Monoclinic Ru2IrRhCo from first principles

Ru2IrRhCo was derived from Ru2Rh2Co (Immm; itself made from Rh by substitution) by replacing 50% of the Rh by Ir in an ordered pattern.

How was it computed?
PBEsol: plane-wave DFT (Quantum ESPRESSO), gave the structure
PET-OMat-S: machine-learned potential, relaxed for itself
r2SCAN: meta-GGA DFT (VASP), at the PBEsol geometry
mBEEF: meta-GGA DFT (VASP), at the PBEsol geometry

Computing times, on virtual CPUs of a shared Intel Xeon server
Method | k-points | One run
PBEsol (Quantum ESPRESSO) | 7×7×7 | 7.3 min on 16 CPUs
r2SCAN (VASP) | 7×7×7 | not given
mBEEF (VASP) | 7×7×7 | not given
PET-OMat-S | n/a | under 1 s on 1 CPU
PBEsol+DMFT (w2dynamics) | 8×8×8 | not given
One run is the wall time to compute the 10-atom cell from scratch, at fixed geometry with those k-points, plus any analysis of its bands, orbitals and charges, which differs between methods. DMFT's k-points and times are for primitive cells, which can have fewer atoms, and one run covers its bands and all the iterations of its loop.

mBEEF is a meta-GGA that was fitted to molecules, solids and adsorption together. The density of states is a broadened average over interpolated bands, and can be 20% or more from the value at the Fermi level itself. The spins were started parallel, and another order may lie lower.

Where are the atoms?
{"space_group": "C2/c (No. 15)", "abc_angstrom": [4.56, 13.146, 4.56], "angles": [90, 108.97, 90], "sites": [["Co", "4e", 0, 0.25, 0.75], ["Ru", "4e", 0, 0.1548, 0.25], ["Ru", "4e", 0, 0.3452, 0.25], ["Rh", "4e", 0, 0.0553, 0.75], ["Ir", "4e", 0, 0.5561, 0.25]]}

What does the calculation predict?
Property | Method and value
Formation energy (eV/atom) | PBEsol gives 0.056, PET-OMat-S gives 0.057
Spin moment per atom (μB) | PBEsol gives 0.15, r2SCAN gives 0.33, mBEEF gives 0.35
Volume per atom (Å³) | PBEsol gives 12.92, PET-OMat-S gives 13.39
Bulk modulus (GPa) | PET-OMat-S gives 262
Density of states within 0.4 eV of E_F (states/eV per atom) | PBEsol gives 1.12, r2SCAN gives 1.02, mBEEF gives 0.96

It has no band gap in PBEsol, and the states at the Fermi level are mainly Ru d and Co d. Dynamical mean-field theory (PBEsol+DMFT in w2dynamics; U = 7.3 eV and J = 0.88 eV on Co d; U = 4.5 eV and J = 0.67 eV on Rh d; U = 4.7 eV and J = 0.62 eV on Ru d) describes the paramagnet at 600 K. Such results depend on U and J. The paramagnet is a Fermi liquid. It has a mass enhancement of 1.4 and no large unscreened d moment.

What is known of its stability?
At 0 K, PET-OMat-S finds no imaginary vibration in a supercell of 80 atoms. In PBEsol it is unstable against its elements.